CdHg4Te5 (I-4m2)

The starting structure is that of CdHg4Se5 (I-4m2), with Se replaced by Te.

The geometry is from PBE (VASP, 450 eV cutoff) under symmetry constraints. Values from the machine-learned potential SevenNet-l3i5 follow a separate relaxation.

Computing times, on virtual CPUs of a shared server
Method | k-points | One run
PBE (VASP) | 5×5×5 | 4 min on 1 CPU
SevenNet-l3i5 | n/a | under 1 s on 1 CPU
One run is the wall time to compute the 10-atom cell from scratch, at fixed geometry with those k-points, plus any analysis of its bands, orbitals and charges, which differs between methods.

Property | Method and value
Formation energy (eV/atom) | PBE gives −0.219, SevenNet-l3i5 gives −0.233
Volume per atom (Å³) | PBE gives 36.77, SevenNet-l3i5 gives 36.85
Bulk modulus (GPa) | PBE gives 34, SevenNet-l3i5 gives 34
Highest TO phonon at Γ (cm⁻¹) | PBE gives 137, SevenNet-l3i5 gives 134

It has no band gap in PBE. The force field Stillinger-Weber disagrees on the highest TO phonon at Γ, giving 193 cm⁻¹. Local-orbital PBEsol+D3 in the program SIESTA disagrees on the formation energy, giving −0.086 eV/atom.

The measured highest zone-centre phonon is 152 cm⁻¹ at 300 K (Polit, 2011; on samples of about this composition whose sites are disordered), while PBE gives 137 cm⁻¹. The measured band gap is 0.155 eV at 295 K (quoted by Zhou et al., 2025; on samples of about this composition whose sites are disordered), while PBE gives 0.00 eV.

At 0 K, PBE finds no imaginary vibration at the zone centre.

The crystal is tetragonal (I-4m2). Its primitive cell in JSON:
{"lattice_angstrom": [[0.0, -4.7179, 0.0], [-4.7179, 0.0, 0.0], [2.359, -2.359, -16.5214]], "species": ["Cd", "Te", "Te", "Te", "Te", "Te", "Hg", "Hg", "Hg", "Hg"], "fractional": [[0.5, 0.5, 0.0], [0.25, 0.25, 0.5], [0.6498, 0.8502, 0.7004], [0.0495, 0.4505, 0.9009], [0.4505, 0.0495, 0.0991], [0.8502, 0.6498, 0.2996], [0.9002, 0.0998, 0.1996], [0.3001, 0.6999, 0.3998], [0.6999, 0.3001, 0.6002], [0.0998, 0.9002, 0.8004]]}